FeZnSn2O6 (R3)

The starting structure is a calculated one, made by putting other elements into a structure from the Materials Project or the Crystallography Open Database and relaxing it with the learned potential PET-OMat.

How was it computed?
r2SCAN: meta-GGA DFT (VASP), gave the structure
PBEsol: plane-wave DFT (GPAW), relaxed for itself
PET-OMat-S: machine-learned potential, relaxed for itself

Computing times, on virtual CPUs of a shared Intel Xeon server
Method | k-points | One run
r2SCAN (VASP) | 7×7×7 | not given
r2SCAN (GPAW) | 7×7×7 | 8 min on 8 CPUs
PBEsol (GPAW) | 7×7×7 | 3.4 min on 8 CPUs
TASK (VASP) | 7×7×7 | not given
HSE06 (VASP) | 4×4×4 | not given
PET-OMat-S | n/a | under 1 s on 1 CPU
PBEsol+DMFT (w2dynamics) | 8×8×8 | not given
One run is the wall time to compute the 10-atom cell from scratch, at fixed geometry with those k-points, plus any analysis of its bands, orbitals and charges, which differs between methods. DMFT's k-points and times are for primitive cells, which can have fewer atoms, and one run covers its bands and all the iterations of its loop.

The spins were started parallel, and another order may lie lower.

Where are the atoms?
The crystal is trigonal (R3). Its primitive cell in JSON:
{"lattice_angstrom": [[2.6629, 1.5374, 4.7085], [-2.6629, 1.5374, 4.7085], [0.0, -3.0748, 4.7085]], "species": ["O", "O", "O", "O", "O", "O", "Fe", "Zn", "Sn", "Sn"], "fractional": [[0.3185, 0.9188, 0.6081], [0.9188, 0.6081, 0.3185], [0.6081, 0.3185, 0.9188], [0.814, 0.1231, 0.4186], [0.1231, 0.4186, 0.814], [0.4186, 0.814, 0.1231], [0.7258, 0.7258, 0.7258], [0.0012, 0.0012, 0.0012], [0.5139, 0.5139, 0.5139], [0.2172, 0.2172, 0.2172]]}

What does the calculation predict?
Property | r2SCAN | PBEsol | PET-OMat-S
Formation energy (eV/atom) | −1.656 | −1.458 | n/a
Spin moment per atom (μB) | 0.41 | 0.41 | n/a
Volume per atom (Å³) | 11.57 | 11.49 | 12.05
Bulk modulus (GPa) | n/a | n/a | 140

It has no band gap in r2SCAN, and the states at the Fermi level are mainly Fe d. Dynamical mean-field theory (PBEsol+DMFT in w2dynamics; U = 7.2 eV and J = 0.82 eV on Fe d; a static U of 8 eV on O p) describes the paramagnet at 600 K. Such results depend on U and J, and a gap is typically 0.6 eV off. The paramagnet is an insulator, whose states are 94% Fe d just below the gap and 0% just above. It has a gap of about 0.6 eV and unscreened d moments of up to 3.9 μB.

What is known of its stability?
At 0 K, PET-OMat-S finds no imaginary vibration in a supercell of 80 atoms.